Relaxed structures: Nb3Au2

The amount of Co in Nb3Au2 was varied, by putting it in place of one Au atom in cells of 25 and 10 atoms. In each cell the atoms and the lattice relaxed.

Nb3Au2 (I4/mmm), relaxed in r2SCAN+rVV10:
{"group": "I4/mmm", "cell": {"a": 3.391, "c": 15.219}, "sites": [["Au", "4e", 0, 0, 0.1997], ["Nb", "2a", 0, 0, 0], ["Nb", "4e", 0, 0, 0.3997]]}

Co substituting for Au in Nb3Au2 (I4/mmm), 10% Co, relaxed in r2SCAN:
{"group": "I4", "cell": {"a": 7.561, "c": 15.274}, "sites": [["Au", "2a", 0, 0, 0.5995], ["Au", "8c", 0.0921, 0.3043, 0.5], ["Au", "8c", 0.0989, 0.2842, 0.099], ["Co", "2a", 0, 0, 0.9841], ["Nb", "2a", 0, 0, 0.2029], ["Nb", "2a", 0, 0, 0.4018], ["Nb", "2a", 0, 0, 0.7959], ["Nb", "8c", 0.0967, 0.3032, 0.6993], ["Nb", "8c", 0.0973, 0.2846, 0.9045], ["Nb", "8c", 0.0994, 0.3008, 0.3012]]}

Co substituting for Au in Nb3Au2 (I4/mmm), 10% Co, relaxed in PBEsol:
{"group": "I4", "cell": {"a": 7.498, "c": 15.146}, "sites": [["Au", "2a", 0, 0, 0.5993], ["Au", "8c", 0.0919, 0.3044, 0.5003], ["Au", "8c", 0.0991, 0.2839, 0.0987], ["Co", "2a", 0, 0, 0.9855], ["Nb", "2a", 0, 0, 0.2031], ["Nb", "2a", 0, 0, 0.4016], ["Nb", "2a", 0, 0, 0.7961], ["Nb", "8c", 0.0966, 0.3033, 0.6993], ["Nb", "8c", 0.0976, 0.285, 0.9042], ["Nb", "8c", 0.0994, 0.3009, 0.3013]]}

Co substituting for Au in Nb3Au2 (I4/mmm), 10% Co, relaxed in r2SCAN+rVV10:
{"group": "I4", "cell": {"a": 7.535, "c": 15.216}, "sites": [["Au", "2a", 0, 0, 0.9992], ["Au", "8c", 0.092, 0.3044, 0.9003], ["Au", "8c", 0.099, 0.2841, 0.4987], ["Co", "2a", 0, 0, 0.3849], ["Nb", "2a", 0, 0, 0.1959], ["Nb", "2a", 0, 0, 0.6026], ["Nb", "2a", 0, 0, 0.802], ["Nb", "8c", 0.0966, 0.3031, 0.099], ["Nb", "8c", 0.0974, 0.2848, 0.3047], ["Nb", "8c", 0.0994, 0.3008, 0.7012]]}

Co substituting for Au in Nb3Au2 (I4/mmm), 10% Co, relaxed in HSE06:
{"group": "I4", "cell": {"a": 7.527, "c": 15.274}, "sites": [["Au", "2a", 0, 0, 0.9992], ["Au", "8c", 0.0917, 0.3044, 0.9], ["Au", "8c", 0.0992, 0.2843, 0.4991], ["Co", "2a", 0, 0, 0.3824], ["Nb", "2a", 0, 0, 0.1949], ["Nb", "2a", 0, 0, 0.6036], ["Nb", "2a", 0, 0, 0.8014], ["Nb", "8c", 0.0966, 0.3032, 0.0999], ["Nb", "8c", 0.097, 0.2836, 0.3043], ["Nb", "8c", 0.0994, 0.3007, 0.7013]]}

Co substituting for Au in Nb3Au2 (I4/mmm), 25% Co, relaxed in r2SCAN:
10
Lattice="3.348 3.348 0 3.3455 -3.3455 0 -1.6728 1.6728 -7.637" pbc="T T T"
Nb 1.673 -1.673 -7.626
Nb 1.674 1.674 -7.629
Nb 0 0 -6.003
Nb 3.347 0.001 -6.005
Co 1.673 -1.673 -4.777
Au 1.674 1.674 -4.565
Au 0 0 -3.085
Au 3.347 0.001 -3.081
Nb 1.673 -1.673 -1.532
Nb 1.674 1.674 -1.518

Co substituting for Au in Nb3Au2 (I4/mmm), 25% Co, relaxed in PBEsol:
10
Lattice="3.3243 3.3243 0 3.321 -3.321 0 -1.6605 1.6605 -7.5636" pbc="T T T"
Nb 1.662 1.662 -7.556
Nb 1.66 -1.66 -7.549
Nb 3.323 0.002 -5.95
Nb 0 0 -5.949
Co 1.66 -1.66 -4.711
Au 1.662 1.662 -4.521
Au 0 0 -3.059
Au 3.323 0.002 -3.057
Nb 1.66 -1.66 -1.524
Nb 1.662 1.662 -1.505

Co substituting for Au in Nb3Au2 (I4/mmm), 25% Co, relaxed in r2SCAN+rVV10:
10
Lattice="3.3392 3.3392 0 3.3358 -3.3358 0 -1.6679 1.6679 -7.6005" pbc="T T T"
Nb 1.668 -1.668 -7.588
Nb 1.67 1.67 -7.594
Nb 0 0 -5.971
Nb 3.338 0.002 -5.974
Co 1.668 -1.668 -4.741
Au 1.67 1.67 -4.54
Au 0 0 -3.073
Au 3.338 0.002 -3.071
Nb 1.668 -1.668 -1.535
Nb 1.67 1.67 -1.515

Co substituting for Au in Nb3Au2 (I4/mmm), 25% Co, relaxed in HSE06:
10
Lattice="3.3285 3.3285 0 3.3266 -3.3266 0 -1.6633 1.6633 -7.6591" pbc="T T T"
Nb 1.664 1.664 -7.642
Nb 0 0 -6.026
Nb 3.328 0.001 -6.027
Co 1.663 -1.663 -4.829
Au 1.664 1.664 -4.574
Au 0 0 -3.094
Au 3.328 0.001 -3.083
Nb 1.663 -1.663 -1.507
Nb 1.664 1.664 -1.506
Nb 0 0 -0.007
